Relaxed structures: Rb2LiOs2O6

In Rb2LiOs2O6, every Rb atom was replaced by K or Cs. Each began in the structure of Rb2LiOs2O6, and the atoms and the lattice relaxed within its symmetry.

Rb2LiOs2O6 (R-3), spin-polarized, unstable to distortion according to a learned potential, relaxed in PBE (Quantum ESPRESSO):
{"group": "R-3", "cell": {"a": 5.482, "c": 19.202}, "sites": [["Li", "3a", 0, 0, 0], ["O", "18f", 0.0029, 0.3772, 0.9468], ["Os", "6c", 0, 0, 0.3346], ["Rb", "6c", 0, 0, 0.155]]}

K2LiOs2O6 (R-3), held on the lattice of Rb2LiOs2O6, spin-polarized, relaxed in PBE (Quantum ESPRESSO):
{"group": "R-3", "cell": {"a": 5.482, "c": 19.202}, "sites": [["K", "6c", 0, 0, 0.1562], ["Li", "3a", 0, 0, 0], ["O", "18f", 0.0041, 0.3774, 0.9462], ["Os", "6c", 0, 0, 0.3348]]}
